Crystal record: ScTiSnN (P-6m2)

The starting structure is a calculated one from the Open Quantum Materials Database.

Method
Our DFT code relaxed the cell in r2SCAN, with our DFT code's soft PAW datasets, plane waves to 500 eV, Gaussian smearing of 0.1 eV. A copy was also relaxed with PBEsol (our DFT code).

Computing times, on virtual CPUs of a shared AMD EPYC server
Method | k-points | One run
r2SCAN (our DFT code) | 13×13×3 | 55 s on 1 CPU
PBEsol (our DFT code) | 13×13×3 | 28 s on 1 CPU
rSCAN (VASP) | 13×13×3 | not given
HSE06 (our DFT code) | 11×11×3 | 37 s on 6 CPUs
HISS (our DFT code) | 11×11×3 | 48 s on 6 CPUs
PBEsol+DMFT (w2dynamics) | 16×16×4 | not given
One run is the wall time to compute the 8-atom cell from scratch, at fixed geometry with those k-points, plus any analysis of its bands, orbitals and charges, which differs between methods. DMFT's k-points and times are for primitive cells, which can have fewer atoms, and one run covers its bands and all the iterations of its loop.

The resistivity is only the part that phonons cause in a perfect, ordered crystal, by the Boltzmann equation with harmonic phonons and no thermal expansion. In tests, half of 74 compounds measured 1.1 to 2 times r2SCAN's value, or 1.2 to 2.1 times PBEsol's, in part from their defects. A quarter measured more, carbides often several times as much, and a few about a third less than was computed. The mean over directions is the inverse of the mean conductivity, and is near a polycrystal's value.

Structure
The crystal is hexagonal (P-6m2). Its primitive cell in POSCAR format:
ScTiSnN
1.0
3.2045 0 0
-1.6023 2.7752 0
0 0 13.9768
N Sc Ti Sn
2 2 2 2
Direct
0.6667 0.3333 0.2399
0.6667 0.3333 0.7601
0 0 0.3247
0 0 0.6753
0.3333 0.6667 0.1619
0.3333 0.6667 0.8381
0 0 0
0.3333 0.6667 0.5

Properties
Property | Method and value
Formation energy (eV/atom) | r2SCAN gives −1.281, PBEsol gives −1.313
Volume per atom (Å³) | r2SCAN gives 15.54, PBEsol gives 15.18
Resistivity from phonons at 300 K (mean over directions), in μΩ cm | r2SCAN gives 27.7, PBEsol gives 23.8
Bulk modulus (GPa) | PBEsol gives 136

It has no band gap in r2SCAN, and the states at the Fermi level are mainly Ti d and Sc d. It has none in HSE06 or HISS either. Dynamical mean-field theory (PBEsol+DMFT in w2dynamics; U = 4.6 eV and J = 0.57 eV on Ti d; a static U of 6 eV on N p) describes the paramagnet at 600 K. Such results depend on U and J, and some true Mott insulators stay metals. The paramagnet is a Fermi liquid. It has a mass enhancement of 1.1 and no large unscreened d moment.

Stability
At 0 K, r2SCAN finds no imaginary vibration in a supercell of 400 atoms.